Relaxed structures: Ti2Co5Ag3

The amount of Cd in Ti2Co5Ag3 was varied, by putting it in place of one Ag atom (site 1 of 3) in cells of 30 and 20 atoms. In each cell the atoms and the lattice relaxed.

Cd substituting for Ag (site 1 of 3) in Ti2Co5Ag3 (P3m1), 11.1% Cd, spin-polarized, relaxed in PBEsol (VASP):
{"group": "P31m", "cell": {"a": 4.602, "c": 22.158}, "sites": [["Ag", "1a", 0, 0, 0.4352], ["Ag", "2b", "1/3", "2/3", 0.2323], ["Ag", "2b", "1/3", "2/3", 0.437], ["Ag", "3c", 0, 0.3334, 0.7743], ["Cd", "1a", 0, 0, 0.2326], ["Co", "1a", 0, 0, 0.047], ["Co", "1a", 0, 0, 0.8767], ["Co", "2b", "1/3", "2/3", 0.0462], ["Co", "2b", "1/3", "2/3", 0.8768], ["Co", "3c", 0, 0.3327, 0.9591], ["Co", "3c", 0, 0.3383, 0.129], ["Co", "3c", 0, 0.3402, 0.3347], ["Ti", "1a", 0, 0, 0.6626], ["Ti", "2b", "1/3", "2/3", 0.6625], ["Ti", "3c", 0, 0.3326, 0.5483]]}

Cd substituting for Ag (site 1 of 3) in Ti2Co5Ag3 (P3m1), 16.7% Cd, spin-polarized, relaxed in PBEsol (VASP):
20
Lattice="2.663 0 0 -1.3315 2.3062 0 0 0 44.2437" pbc="T T T"
Co 1.331 0.769 0.991
Co 0 0 2.819
Cd 1.331 0.769 5.149
Co 0 0 7.452
Ag 1.331 0.769 9.699
Ti 0 0 12.17
Ti 1.331 0.769 14.69
Ag 0 0 17.163
Co 1.331 0.769 19.428
Co 0 0 21.25
Co 1.331 0.769 23.181
Co 0 0 25.005
Ag 1.331 0.769 27.257
Co 0 0 29.49
Ag 1.331 0.769 31.74
Ti 0 0 34.216
Ti 1.331 0.769 36.739
Ag 0 0 39.214
Co 1.331 0.769 41.48
Co 0 0 43.304
